Relaxed structures: AuAl8

Films of AuAl8 were cut with (100) or (110) faces. Each has the bulk's composition, and bare surfaces. Indices refer to the conventional cell of the ordered crystal (I4/mmm). On the cubic axes of the simpler crystal in which Al and Au aren't told apart, (100) is of the type {110} and (110) is of the type {100}. The in-plane lattice was held at the bulk's, and all atoms relaxed.

AuAl8 (I4/mmm), relaxed in PBEsol (VASP):
{"group": "I4/mmm", "cell": {"a": 8.52, "c": 3.994}, "sites": [["Al", "8h", 0.1658, 0.1658, 0.5], ["Al", "8i", 0, 0.3335, 0], ["Au", "2a", 0, 0, 0]]}

AuAl8 (I4/mmm), relaxed in GAM (VASP):
{"group": "I4/mmm", "cell": {"a": 8.448, "c": 3.952}, "sites": [["Al", "8h", 0.1684, 0.1684, 0.5], ["Al", "8i", 0, 0.3352, 0], ["Au", "2a", 0, 0, 0]]}

The (100) surface of AuAl8 (I4/mmm), 8.5 Å film, relaxed in PBEsol (VASP):
18
Lattice="8.5197 0 0 0 3.9954 0 0 0 20.094" pbc="T T F"
Al 2.865 0 6.586
Al 5.655 0 6.586
Al 0 0 6.669
Al 1.44 1.998 7.934
Au 4.26 1.998 7.871
Al 7.08 1.998 7.934
Al 0 0 9.39
Al 2.837 0 9.364
Al 5.682 0 9.364
Al 1.423 1.998 10.73
Al 4.26 1.998 10.704
Al 7.097 1.998 10.73
Au 0 0 12.223
Al 2.82 0 12.16
Al 5.7 0 12.16
Al 4.26 1.998 13.425
Al 1.395 1.998 13.508
Al 7.124 1.998 13.508

The (100) surface of AuAl8 (I4/mmm), 8.5 Å film, relaxed in GAM (VASP):
18
Lattice="8.449 0 0 0 3.9513 0 0 0 20.094" pbc="T T F"
Al 2.731 0 6.618
Al 5.718 0 6.618
Al 0 0 6.733
Au 4.225 1.976 7.675
Al 1.399 1.976 7.993
Al 7.05 1.976 7.993
Al 0 0 9.44
Al 2.81 0 9.358
Al 5.639 0 9.358
Al 1.415 1.976 10.736
Al 4.225 1.976 10.654
Al 7.034 1.976 10.736
Al 2.825 0 12.101
Al 5.624 0 12.101
Au 0 0 12.419
Al 4.225 1.976 13.361
Al 1.494 1.976 13.476
Al 6.956 1.976 13.476

The (110) surface of AuAl8 (I4/mmm), 12.0 Å film, relaxed in PBEsol (VASP):
18
Lattice="6.3469 -0.0004 0 -1.2573 3.7924 0 0 0 23.0395" pbc="T T F"
Al 0 0 6.36
Al 3.829 1.27 6.4
Al 1.26 2.522 6.4
Al 1.879 0.623 8.442
Al 3.21 3.169 8.442
Au -0.629 1.896 8.563
Al 0 0 10.506
Al 3.792 1.257 10.494
Al 1.298 2.535 10.494
Al 1.927 0.639 12.546
Al -0.629 1.896 12.534
Al 3.163 3.153 12.546
Au 0 0 14.476
Al 3.839 1.273 14.598
Al 1.251 2.519 14.598
Al 1.889 0.626 16.639
Al 3.201 3.166 16.639
Al -0.629 1.896 16.68

The (110) surface of AuAl8 (I4/mmm), 12.0 Å film, relaxed in GAM (VASP):
18
Lattice="6.2926 0.0047 0 -1.2434 3.7506 0 0 0 23.0395" pbc="T T F"
Al 0 0 6.387
Al 3.766 1.248 6.453
Al 1.283 2.507 6.453
Al 1.908 0.632 8.495
Au -0.622 1.875 8.525
Al 3.141 3.123 8.495
Al 0 0 10.543
Al 3.758 1.246 10.522
Al 1.291 2.509 10.522
Al 1.912 0.634 12.518
Al -0.622 1.875 12.496
Al 3.137 3.121 12.518
Au 0 0 14.515
Al 3.763 1.248 14.545
Al 1.286 2.508 14.545
Al 1.905 0.632 16.587
Al 3.144 3.124 16.587
Al -0.622 1.875 16.652
